Crystal record: MnFe2 (Cmmm)

The starting structure is that of Fe (Im-3m), with 1/3 of the Fe replaced by Mn in one ordered arrangement.

Structure relaxed by PBE in the program VASP. Also run on that structure: MS2 (VASP) and all-electron LDA (FLEUR).

Computing times, on virtual CPUs of a shared server
Method | k-points | One run
PBE (VASP) | 11×11×10 | not given
LDA (FLEUR) | 11×11×10 | 12 min on 8 CPUs
MS2 (VASP) | 11×11×10 | not given
One run is the wall time to compute the 6-atom cell from scratch, at fixed geometry with those k-points, plus any analysis of its bands, orbitals and charges, which differs between methods.

The density of states is a broadened average over interpolated bands, and can be 20% or more from the value at the Fermi level itself. The formation energy's elemental references include antiferromagnetic fcc Mn. The spins were started parallel, and another order may lie lower.

data_MnFe2
_symmetry_space_group_name_H-M 'Cmmm'
_symmetry_Int_Tables_number 65
_cell_length_a 3.998
_cell_length_b 8.377
_cell_length_c 4.017
_cell_angle_alpha 90
_cell_angle_beta 90
_cell_angle_gamma 90
loop_
_atom_site_label
_atom_site_fract_x
_atom_site_fract_y
_atom_site_fract_z
Mn1 0 0.3305 0
Fe1 0 0.1681 0.5
Fe2 0 0 0
Fe3 0 0.5 0.5

Formation energy (eV/atom): PBE gives 0.068
Spin moment per atom (μB): PBE gives 1.75, MS2 gives 1.70, LDA gives 1.65
Volume per atom (Å³): PBE gives 11.21
Density of states at E_F (states/eV per atom): PBE gives 1.12, MS2 gives 0.75, LDA gives 1.33

It has no band gap in PBE, and the states at the Fermi level are mainly Mn d and Fe d. The machine-learned potential SevenNet-0 has no result, as it relaxes the parent to another structure.

In PBE it is unstable against its elements.